Computed properties of Pb5GeS4Se2 (C2/m)

This crystal was built from Pb5SnS4Se2 (C2/m; itself made from PbS by substitution) by replacing Sn by Ge.

We optimised the atoms and lattice with plane-wave PBE in VASP, keeping the symmetry. We then ran the hybrid HSE06@PBE (GPAW) on the result. For comparison we relaxed it with the machine-learned potential SevenNet-l3i5.

Computing times, on virtual CPUs of a shared server
Method | k-points | One run
PBE (VASP) | 6×4×6 | not given
rSCAN (VASP) | 6×4×6 | not given
HSE06@PBE (GPAW) | 3×2×3 | 6.1 min on 6 CPUs
SevenNet-l3i5 | n/a | under 1 s on 1 CPU
One run is the wall time to compute the 12-atom cell from scratch, at fixed geometry with those k-points, plus any analysis of its bands, orbitals and charges, which differs between methods.

A machine-learned potential finds that this structure, once disturbed, distorts and gains at least 11 meV per atom. The HSE06@PBE k-mesh misses a band edge, which was reached by a step of 0.34 eV along the PBE bands. Spin-orbit coupling is left out of the properties listed below, though the crystal holds Pb. The formation energy's elemental references include the S8 molecule.

The crystal is monoclinic (C2/m). Its primitive cell in extended XYZ format, in Å:
12
Lattice="4.2378 0 0 0 -7.3645 -0.0195 -2.1189 3.6519 -10.3242" pbc="T T T"
S 0 -2.602 -8.781
S 0 -0.102 -5.259
S 2.119 -3.61 -5.085
S 2.119 -1.111 -1.562
Se 2.119 1.33 -8.629
Se 0 -5.043 -1.714
Ge 0 0 0
Pb 2.119 -3.682 -0.01
Pb 0 -4.83 -6.861
Pb 2.119 -1.325 -6.949
Pb 2.119 1.118 -3.482
Pb 0 -2.387 -3.395

Band gap (eV): PBE gives 0.38, HSE06@PBE gives 0.74
Formation energy (eV/atom): PBE gives −0.468, SevenNet-l3i5 gives −0.472
Volume per atom (Å³): PBE gives 26.88, SevenNet-l3i5 gives 26.88
Bulk modulus (GPa): SevenNet-l3i5 gives 52

In PBE the gap is direct; the valence edge is mainly S p and Pb s.

At 0 K, SevenNet-l3i5 finds it unstable, with imaginary vibration at the zone centre (down to 95i cm⁻¹).